AgInSeTe (P3m1)

This crystal was derived from CuInSeTe (P3m1; itself made from PdTe by substitution) by replacing Cu by Ag.

Method
The geometry is from PBE (420 eV cutoff) under symmetry constraints. Values from the machine-learned potential PET-OMat-S and r2SCAN follow a separate relaxation.

Computing times, on virtual CPUs of a shared Intel Xeon (Granite Rapids) server
Method | k-points | One run
PBE | 11×11×6 | 2.2 min on 1 CPU
r2SCAN | 11×11×6 | 2 min on 1 CPU
PET-OMat-S | n/a | under 1 s on 1 CPU
One run is the wall time to compute the 4-atom cell from scratch, at fixed geometry with those k-points, plus any analysis of its bands, orbitals and charges, which differs between methods.

A machine-learned potential finds that this structure, once disturbed, distorts and gains at least 51 meV per atom. The density of states is a broadened average over interpolated bands, and can be 20% or more from the value at the Fermi level itself. The Fermi velocity is from interpolated bands, which at times puts it 10 to 20% too low.

Structure
data_AgInSeTe
_symmetry_space_group_name_H-M 'P3m1'
_symmetry_Int_Tables_number 156
_cell_length_a 4.116
_cell_length_b 4.116
_cell_length_c 7.022
_cell_angle_alpha 90
_cell_angle_beta 90
_cell_angle_gamma 120
loop_
_atom_site_label
_atom_site_fract_x
_atom_site_fract_y
_atom_site_fract_z
Ag1 0 0 0.4899
Se1 0.3333 0.6667 0.2468
In1 0 0 0.0173
Te1 0.6667 0.3333 0.7461

Properties
Formation energy (eV/atom): PBE gives −0.192, PET-OMat-S gives −0.209, r2SCAN gives −0.300
Volume per atom (Å³): PBE gives 25.75, PET-OMat-S gives 25.77, r2SCAN gives 25.33
Density of states at E_F (states/eV per atom): PBE gives 0.33, r2SCAN gives 0.16
Mean Fermi velocity (10⁵ m/s): PBE gives 4.6, r2SCAN gives 3.8

It has no band gap in PBE.

Stability
At 0 K, PET-OMat-S finds almost no stiffness against one strain.